Relaxed structures: TaTiAl8

Films of TaTiAl8 with (110) faces were cut to different thicknesses. Each has the bulk's composition, and bare surfaces. Indices refer to the conventional cell of the ordered crystal (P2/m). The in-plane lattice was held at the bulk's, and all atoms relaxed.

The (110) surface of TaTiAl8 (P2/m), 5.1 Å film, relaxed in PBE:
20
Lattice="11.3042 -0.006 0 -0.768 5.8584 0 0 0 17.5852" pbc="T T F"
Al 6.264 2.292 6.825
Al 5.863 5.226 6.841
Al 2.241 0.263 7.244
Al 1.856 3.216 7.252
Ta -0.16 1.442 7.74
Ti -0.553 4.387 7.68
Al 8.685 2.607 7.803
Al 8.279 5.543 7.8
Al 4.62 0.599 8.169
Al 4.249 3.512 8.167
Al 7.053 0.919 9.418
Al 6.682 3.832 9.417
Al 2.617 1.824 9.782
Ta 0.157 2.994 9.845
Al 2.255 4.747 9.785
Ti 0.551 0.05 9.906
Al 9.446 1.215 10.334
Al 9.061 4.168 10.341
Al 4.671 5.063 10.744
Al 5.037 2.139 10.76

The (110) surface of TaTiAl8 (P2/m), 7.6 Å film, relaxed in PBE:
30
Lattice="11.3042 -0.006 0 -0.768 5.8584 0 0 0 20.1306" pbc="T T F"
Al 2.336 0.291 6.836
Al 1.955 3.202 6.841
Al 6.625 2.352 7.001
Al 6.241 5.249 7.006
Ta 0.012 1.473 7.732
Ti -0.362 4.395 7.715
Al 4.73 0.599 7.896
Al 4.332 3.529 7.933
Al 8.89 2.635 8.402
Al 8.505 5.568 8.404
Al 2.391 1.764 9.233
Al 2.011 4.726 9.236
Al 6.964 0.892 9.553
Al 6.593 3.825 9.56
Ti 0.382 0.029 10.065
Ta -0.002 2.958 10.065
Al 4.708 2.085 10.57
Al 4.337 5.018 10.578
Al 9.29 1.184 10.894
Al 8.91 4.145 10.897
Al 2.796 0.342 11.727
Al 2.411 3.275 11.728
Al 6.969 2.381 12.198
Al 6.571 5.31 12.235
Ti 0.359 1.52 12.416
Ta -0.015 4.443 12.398
Al 5.06 0.661 13.125
Al 4.676 3.557 13.13
Al 9.346 2.708 13.289
Al 8.965 5.618 13.295

The (110) surface of TaTiAl8 (P2/m), 10.2 Å film, relaxed in PBE:
40
Lattice="11.3042 -0.006 0 -0.768 5.8584 0 0 0 22.676" pbc="T T F"
Al 2.362 0.292 6.791
Al 1.983 3.218 6.801
Al 6.69 2.349 7.02
Al 6.303 5.266 7.021
Ta 0.051 1.479 7.727
Ti -0.336 4.407 7.674
Al 4.758 0.597 7.868
Al 4.369 3.537 7.896
Al 8.938 2.64 8.457
Al 8.547 5.581 8.458
Al 2.439 1.767 9.17
Al 2.043 4.73 9.17
Al 7.003 0.896 9.57
Al 6.631 3.827 9.566
Ti 0.422 0.036 10.031
Ta 0.043 2.959 10.023
Al 4.714 2.09 10.549
Al 4.322 5.011 10.557
Al 9.36 1.203 11.003
Al 8.974 4.142 10.99
Al 2.709 0.327 11.673
Al 2.327 3.246 11.686
Al 6.978 2.377 12.119
Al 6.586 5.298 12.127
Ti 0.342 1.5 12.645
Ta -0.047 4.436 12.653
Al 5.065 0.634 13.106
Al 4.669 3.561 13.11
Al 9.258 2.659 13.506
Al 8.861 5.621 13.506
Al 2.753 1.808 14.218
Al 2.362 4.749 14.219
Al 7.311 0.933 14.808
Al 6.932 3.851 14.78
Ta 0.713 0.057 14.949
Ti 0.332 2.987 15.002
Al 4.997 2.123 15.655
Al 4.61 5.039 15.656
Al 9.707 1.238 15.885
Al 9.317 4.171 15.875
